Relaxed structures: WMoS2Se2

Biaxial strain was applied to WMoS2Se2 in the (0001) plane. Positive strain is tensile. Indices refer to the conventional cell of the ordered crystal (P-6m2). The atoms and the rest of the lattice relaxed, so that the only stress is the imposed one.

WMoS2Se2 (P-6m2), relaxed in LDA (GPAW):
{"group": "P-6m2", "cell": {"a": 3.18, "c": 12.437}, "sites": [["Mo", "1f", "2/3", "1/3", 0.5], ["S", "2i", "2/3", "1/3", 0.1239], ["Se", "2h", "1/3", "2/3", 0.3649], ["W", "1c", "1/3", "2/3", 0]]}

WMoS2Se2 (P-6m2), -1.5% biaxial strain in the (0001) plane, relaxed in PBE+D3(BJ) (VASP):
{"group": "P-6m2", "cell": {"a": 3.163, "c": 12.52}, "sites": [["Mo", "1f", "2/3", "1/3", 0.5], ["S", "2i", "2/3", "1/3", 0.1256], ["Se", "2h", "1/3", "2/3", 0.3628], ["W", "1c", "1/3", "2/3", 0]]}

WMoS2Se2 (P-6m2), -1.5% biaxial strain in the (0001) plane, relaxed in LDA (GPAW):
{"group": "P-6m2", "cell": {"a": 3.132, "c": 12.521}, "sites": [["Mo", "1f", "2/3", "1/3", 0.5], ["S", "2i", "2/3", "1/3", 0.1244], ["Se", "2h", "1/3", "2/3", 0.3643], ["W", "1c", "1/3", "2/3", 0]]}

WMoS2Se2 (P-6m2), -3% biaxial strain in the (0001) plane, relaxed in PBE+D3(BJ) (VASP):
{"group": "P-6m2", "cell": {"a": 3.115, "c": 12.592}, "sites": [["Mo", "1f", "2/3", "1/3", 0.5], ["S", "2i", "2/3", "1/3", 0.1262], ["Se", "2h", "1/3", "2/3", 0.362], ["W", "1c", "1/3", "2/3", 0]]}

WMoS2Se2 (P-6m2), -3% biaxial strain in the (0001) plane, relaxed in LDA (GPAW):
{"group": "P-6m2", "cell": {"a": 3.085, "c": 12.613}, "sites": [["Mo", "1f", "2/3", "1/3", 0.5], ["S", "2i", "2/3", "1/3", 0.1249], ["Se", "2h", "1/3", "2/3", 0.3638], ["W", "1c", "1/3", "2/3", 0]]}

WMoS2Se2 (P-6m2), -4.5% biaxial strain in the (0001) plane, relaxed in PBE+D3(BJ) (VASP):
{"group": "P-6m2", "cell": {"a": 3.067, "c": 12.666}, "sites": [["Mo", "1f", "2/3", "1/3", 0.5], ["S", "2i", "2/3", "1/3", 0.1269], ["Se", "2h", "1/3", "2/3", 0.3613], ["W", "1c", "1/3", "2/3", 0]]}

WMoS2Se2 (P-6m2), -4.5% biaxial strain in the (0001) plane, relaxed in LDA (GPAW):
{"group": "P-6m2", "cell": {"a": 3.037, "c": 12.709}, "sites": [["Mo", "1f", "2/3", "1/3", 0.5], ["S", "2i", "2/3", "1/3", 0.1254], ["Se", "2h", "1/3", "2/3", 0.3632], ["W", "1c", "1/3", "2/3", 0]]}

WMoS2Se2 (P-6m2), -4.5% biaxial strain in the (0001) plane, other dimensions held, relaxed in PBE+D3(BJ) (VASP):
{"group": "P-6m2", "cell": {"a": 3.067, "c": 12.452}, "sites": [["Mo", "1f", "2/3", "1/3", 0.5], ["S", "2i", "2/3", "1/3", 0.1289], ["Se", "2h", "1/3", "2/3", 0.3592], ["W", "1c", "1/3", "2/3", 0]]}

WMoS2Se2 (P-6m2), -4.5% biaxial strain in the (0001) plane, other dimensions held, relaxed in LDA (GPAW):
{"group": "P-6m2", "cell": {"a": 3.037, "c": 12.437}, "sites": [["Mo", "1f", "2/3", "1/3", 0.5], ["S", "2i", "2/3", "1/3", 0.128], ["Se", "2h", "1/3", "2/3", 0.3605], ["W", "1c", "1/3", "2/3", 0]]}
